Relaxed structures: YSc2InN4

In YSc2InN4, every In atom was replaced by Al or Ga. Each began in the structure of YSc2InN4, and the atoms and the lattice relaxed within its symmetry.

YSc2GaN4 (I-4m2), held on the lattice of YSc2InN4, relaxed in PBEsol (VASP):
{"group": "I-4m2", "cell": {"a": 4.628, "c": 9.241}, "sites": [["Ga", "2d", 0, 0.5, 0.75], ["N", "4e", 0, 0, 0.2584], ["N", "4f", 0, 0.5, 0.0036], ["Sc", "2b", 0, 0, 0.5], ["Sc", "2c", 0, 0.5, 0.25], ["Y", "2a", 0, 0, 0]]}
